Relaxed structures: MnZrO3

In MnZrO3, one Mn atom in 8 was replaced by Fe, Ga or Bi. All runs used one cell of 40 atoms, in which the atoms and the lattice relaxed.

Fe substituting for Mn in MnZrO3 (R3c), 1 in 8, spin-polarized, relaxed in PBE (Quantum ESPRESSO):
{"group": "R3", "cell": {"a": 10.792, "c": 14.545}, "sites": [["Fe", "3a", 0, 0, 0.1497], ["Mn", "3a", 0, 0, 0.637], ["Mn", "9b", 0.0001, 0.4995, 0.1372], ["Mn", "9b", 0.0021, 0.5006, 0.6379], ["O", "9b", 0.0075, 0.1574, 0.2522], ["O", "9b", 0.0084, 0.3533, 0.752], ["O", "9b", 0.0086, 0.6567, 0.2538], ["O", "9b", 0.0093, 0.8278, 0.0879], ["O", "9b", 0.0097, 0.8527, 0.7531], ["O", "9b", 0.0108, 0.1865, 0.5861], ["O", "9b", 0.1755, 0.6863, 0.0854], ["O", "9b", 0.1755, 0.4886, 0.5854], ["Zr", "3a", 0, 0, 0.3506], ["Zr", "3a", 0, 0, 0.8527], ["Zr", "9b", 0.1665, 0.8324, 0.1856], ["Zr", "9b", 0.167, 0.832, 0.6867]]}

Bi substituting for Mn in MnZrO3 (R3c), 1 in 8, spin-polarized, relaxed in PBE (Quantum ESPRESSO):
{"group": "R3", "cell": {"a": 10.956, "c": 14.535}, "sites": [["Bi", "3a", 0, 0, 0.1229], ["Mn", "3a", 0, 0, 0.6486], ["Mn", "9b", 0.0007, 0.5032, 0.1359], ["Mn", "9b", 0.1629, 0.8283, 0.9661], ["O", "9b", 0.0073, 0.3242, 0.0896], ["O", "9b", 0.0081, 0.8527, 0.7582], ["O", "9b", 0.011, 0.1822, 0.5871], ["O", "9b", 0.0113, 0.6926, 0.5855], ["O", "9b", 0.0124, 0.802, 0.0849], ["O", "9b", 0.0135, 0.1588, 0.2492], ["O", "9b", 0.172, 0.1534, 0.4183], ["O", "9b", 0.1731, 0.0177, 0.9288], ["Zr", "3a", 0, 0, 0.3517], ["Zr", "3a", 0, 0, 0.8562], ["Zr", "9b", 0.0096, 0.5016, 0.3515], ["Zr", "9b", 0.1714, 0.3437, 0.1852]]}
